SnGe7S2Se6 (Pm)

The starting structure is that of GeSe (Pnma), with 1/8 of the Ge replaced by Sn and 1/4 of the Se replaced by S in one ordered arrangement.

Method
We optimised the atoms and lattice with plane-wave rev-vdW-DF2 in VASP, keeping the symmetry. We then ran the hybrid PBE0@PBE (GPAW) and GLLB-SC (GPAW) on the result.

Computing times, on virtual CPUs of a shared Intel Xeon server
Method | k-points | One run
rev-vdW-DF2 (VASP) | 6×7×1 | not given
GLLB-SC (GPAW) | 6×7×1 | 2.3 min on 6 CPUs
PBE0@PBE (GPAW) | 4×4×1 | 2.6 min on 4 CPUs
One run is the wall time to compute the 16-atom cell from scratch, at fixed geometry with those k-points, plus any analysis of its bands, orbitals and charges, which differs between methods.

The PBE0@PBE k-mesh misses a band edge, which was reached by a step of 0.15 eV along the rev-vdW-DF2 bands. The formation energy's elemental references include the S8 molecule.

Properties
Band gap (eV): rev-vdW-DF2 gives 0.59, PBE0@PBE gives 1.63, GLLB-SC gives 1.19
Formation energy (eV/atom): rev-vdW-DF2 gives −0.306
Volume per atom (Å³): rev-vdW-DF2 gives 23.40
Harmonic-mean electron mass (m_e): rev-vdW-DF2 gives 0.237, GLLB-SC gives 0.258

In rev-vdW-DF2 the gap is indirect; the valence edge is mainly Se p and S p; the conduction edge is mainly Ge p.

Structure
The crystal is monoclinic (Pm). Its primitive cell in fractional coordinates:
a, b, c = 4.355, 3.886, 22.122 Å; α, β, γ = 90°, 90.6°, 90°
S 0.4992 0.5 0.9274
S 0.5242 0 0.5779
Ge 0.1012 0.5 0.0593
Ge 0.9032 0 0.4352
Ge 0.6066 0 0.185
Ge 0.3955 0.5 0.3102
Ge 0.8621 0 0.9396
Ge 0.6041 0 0.6872
Ge 0.3901 0.5 0.8188
Se 0.506 0.5 0.4259
Se 0.4976 0 0.0704
Se 0.9999 0 0.3204
Se 0.0021 0.5 0.1748
Se 0.9907 0 0.8264
Se 0.006 0.5 0.6823
Sn 0.1114 0.5 0.5592